Crystal record: Sr2FeTaO6 (P4/mmm)

This crystal was derived from Pb2BiTaO6 (Pmm2; itself made from PbTiO3 by substitution) by replacing Pb by Sr, then replacing Bi by Fe.

VASP relaxed the cell in PBEsol, with PBE PAW potentials (O, Fe, Sr_sv, Ta_pv), a 520 eV cutoff, Gaussian smearing of 0.1 eV. A copy was also relaxed with the machine-learned potential SevenNet-l3i5.

Computing times, on virtual CPUs of a shared server
Method | k-points | Work | Runs | Total CPU time
PBEsol (VASP) | 8×4×6 | 5 cells of 10 atoms, relaxed | 44 | 3.9 h
SevenNet-l3i5 | n/a | 5 cells of 10 atoms, relaxed, some with phonons and elastic constants | 132 | 2.5 min
This crystal was computed as one of a series. A total includes any relaxation, mostly from another method's geometry, and further runs for band edges, spin states, other properties or references, whose cells and meshes can differ.

The cell's proportions changed by 40% as it relaxed. A machine-learned potential finds that this structure, once disturbed, distorts and gains at least 8 meV per atom. PBEsol often misses the gap of magnetic compounds like this one. Bulk Sr2FeTaO6 was computed with parallel spins. At its relaxed geometry under PBEsol, one antiparallel start ends about 55 meV per magnetic atom higher, and no other order was tried.

Formation energy (eV/atom): PBEsol gives −2.691
Spin moment per atom (μB): PBEsol gives 0.35
Volume per atom (Å³): PBEsol gives 12.32, SevenNet-l3i5 gives 13.08
Bulk modulus (GPa): SevenNet-l3i5 gives 151

It has no band gap in PBEsol, and the states at the Fermi level are mainly Fe d.

A sample of this composition has been made, with a cell that fits Pnma (Shukla et al., 2016).

At 0 K, SevenNet-l3i5 finds it unstable, with imaginary vibration in a supercell of 40 atoms (down to 131i cm⁻¹).

data_Sr2FeTaO6
_symmetry_space_group_name_H-M 'P4/mmm'
_symmetry_Int_Tables_number 123
_cell_length_a 3.927
_cell_length_b 3.927
_cell_length_c 7.986
_cell_angle_alpha 90
_cell_angle_beta 90
_cell_angle_gamma 90
loop_
_atom_site_label
_atom_site_fract_x
_atom_site_fract_y
_atom_site_fract_z
O1 0.5 0.5 0.2454
O2 0 0.5 0
O3 0 0.5 0.5
Ta1 0.5 0.5 0
Sr1 0 0 0.2822
Fe1 0.5 0.5 0.5